Computed properties of NaCP (Cc)

This crystal was modelled from KCN (Cc) by replacing N by P, then replacing K by Na.

How was it computed?
Structure relaxed by r2SCAN in our DFT code. Relaxed separately: the hybrid HSE06 (VASP) and PBEsol (our DFT code).

Computing times, on virtual CPUs of a shared AMD EPYC server
Method | k-points | One run
r2SCAN (our DFT code) | 7×7×3 | 36 s on 1 CPU
PBEsol (our DFT code) | 7×7×3 | 20 s on 1 CPU
HSE06 (VASP) | 4×4×2 | not given
One run is the wall time to compute the 6-atom cell from scratch, at fixed geometry with those k-points, plus any analysis of its bands, orbitals and charges, which differs between methods. Semilocal runs correct the energies, forces and stresses of HSE06 (VASP) for a coarse k-mesh, and a single run's time leaves them out.

The formation energy's elemental references include diamond-cubic C and orthorhombic P. The HSE06 k-mesh is coarse, which can put its gap about 0.05 eV off.

Where are the atoms?
The crystal is monoclinic (Cc). Its primitive cell in fractional coordinates:
a, b, c = 4.288, 4.288, 8.823 Å; α, β, γ = 98.36°, 98.36°, 58.62°
C 0.8544 0.5369 0.666
C 0.5369 0.8544 0.166
P 0.1583 0.4331 0.806
P 0.4331 0.1583 0.306
Na 0.8317 0.1947 0.0486
Na 0.1947 0.8317 0.5486

What is known of its stability?
At 0 K, r2SCAN finds no imaginary vibration at the zone centre, though the machine-learned potential PET-OMat-S finds a vibration that is very soft or unstable. In r2SCAN it is unstable against its elements.

What does the calculation predict?
Property | r2SCAN | HSE06 | PBEsol
Band gap (eV) | 2.43 | 3.49 | 1.39
Formation energy (eV/atom) | 0.541 | 0.658 | 0.742
Volume per atom (Å³) | 22.76 | 23.95 | 20.91
Mean static permittivity | 7.4 | n/a | 10.0
Bulk modulus (GPa) | n/a | n/a | 8
Harmonic-mean electron mass (m_e) | 0.754 | n/a | 0.489

In r2SCAN the gap is indirect; the valence edge is mainly C p and P p; the conduction edge is mainly C p and P p. PBEsol+D3(BJ) in the program VASP disagrees on the volume per atom, giving 19.03 Å³. LAK in the program VASP has no result, as its relaxation didn't settle in 14 steps. TM in the program VASP has no result, as its relaxation didn't settle in 14 steps.